Crystal record: TmMo2Ni10 (Immm)

The starting structure is that of DyMo2Fe10 (Immm), with Dy replaced by Tm, and Fe replaced by Ni.

Method
VASP relaxed the atoms and the lattice in PBE, with PBE PAW potentials (Ni_pv, Mo_pv, Tm_3), a 520 eV cutoff, Gaussian smearing of 0.1 eV and 6×6×6 k-points along the computed cell's own vectors. The spins are collinear and spin–orbit coupling is left out, so no moment has an orbital part. An atom's moment is the part within a sphere round it, so the atoms' moments needn't add up to the cell's.

Computing times, on virtual CPUs of a shared server
Method | k-points | Work | Runs | Total CPU time
PBE (VASP) | 6×6×6 | 1 cell of 13 atoms, relaxed | 5 | 11 h
A total includes any relaxation, mostly from another method's geometry, and further runs for band edges, spin states, other properties or references, whose cells and meshes can differ.

The 4f electrons of Tm are frozen in the core, as in Tm³⁺, so no computed moment includes theirs. By Hund's rules the free ion has 7 μB, from spin and orbit together, and a crystal's field can lower that. The PBE formation energy is against the pure elements, each relaxed by the same method, and has no fitted corrections. In a test on known compounds, such values lay typically 0.05 eV per atom from measured enthalpies, and over 0.18 in one case of ten. It doesn't show whether the crystal is stable against other compounds.

Results
Net spin moment of the 13-atom cell, without the 4f electrons of Tm: PBE gives 0.00 μB
Formation energy: PBE gives −0.157 eV/atom
Volume: PBE gives 12.59 Å³ per atom

In PBE the state given has no atom with a moment of 0.1 μB or more, and no gap or one of under 0.1 eV. Its spins started with sizes of 1.5 μB on Ni. The crystal was first relaxed from a start with parallel spins, and two other patterns of signs were then tried at that geometry. Both ended with much the same moments as the first. An order that wasn't tried may lie lower. The relaxation kept the symmetry of the atoms and their starting spins. Any distortions of under 0.02 Å were then averaged out.

Structure
The crystal is orthorhombic (Immm). Its 13-atom cell in extended XYZ format, in Å:
13
Lattice="-2.3261 4.1683 4.2212 2.3261 -4.1683 4.2212 2.3261 4.1683 -4.2212" pbc="T T T"
Ni 0 2.424 4.221
Ni 2.326 1.744 0
Ni 0 4.168 2.326
Ni 2.326 0 1.895
Ni 1.163 -2.084 2.111
Ni 1.163 2.084 -2.111
Ni -1.163 2.084 2.111
Ni 1.163 2.084 2.111
Ni 0 2.941 0
Ni 0 5.395 0
Mo 0 0 3.059
Mo 0 0 5.383
Tm 0 0 0

Spin moments in μB, without the 4f electrons of Tm, in the same order of atoms:
PBE: 0.00 0.00 0.00 0.00 0.00 0.00 0.00 0.00 0.00 0.00 0.00 0.00 0.00